Au7Pd2In2 (Immm)

This crystal was modelled from Au7Ag2In2 (Immm) by replacing Ag by Pd.

Structure relaxed by r2SCAN in the program VASP. Relaxed separately: PBEsol (VASP) and the machine-learned potential MACE-MPA-0.

Computing times, on virtual CPUs of a shared Intel Xeon server
Method | k-points | One run
r2SCAN (VASP) | 9×9×9 | not given
r2SCAN (GPAW) | 9×9×9 | 30 min on 8 CPUs
PBEsol (VASP) | 9×9×9 | not given
TASK (VASP) | 9×9×9 | not given
SCAN+rVV10 (VASP) | 9×9×9 | not given
MACE-MPA-0 | n/a | under 1 s on 1 CPU
One run is the wall time to compute the 11-atom cell from scratch, at fixed geometry with those k-points, plus any analysis of its bands, orbitals and charges, which differs between methods.

The density of states is a broadened average over interpolated bands, and can be 20% or more from the value at the Fermi level itself.

data_Au7Pd2In2
_symmetry_space_group_name_H-M 'Immm'
_symmetry_Int_Tables_number 71
_cell_length_a 4.127
_cell_length_b 7.767
_cell_length_c 12.614
_cell_angle_alpha 90
_cell_angle_beta 90
_cell_angle_gamma 90
loop_
_atom_site_label
_atom_site_fract_x
_atom_site_fract_y
_atom_site_fract_z
Pd1 0 0 0.1586
In1 0 0.2663 0
Au1 0.5 0 0
Au2 0 0.5 0.1686
Au3 0 0.2441 0.3356

Method | Formation energy (eV/atom) | Volume per atom (Å³) | Bulk modulus (GPa) | Density of states within 0.4 eV of E_F (states/eV per atom)
r2SCAN | −0.207 | 18.38 | n/a | 0.30
PBEsol | −0.183 | 17.84 | n/a | 0.32
MACE-MPA-0 | −0.175 | 18.98 | 109 | n/a

It has no band gap in r2SCAN.

At 0 K, MACE-MPA-0 finds no imaginary vibration in a supercell of 22 atoms.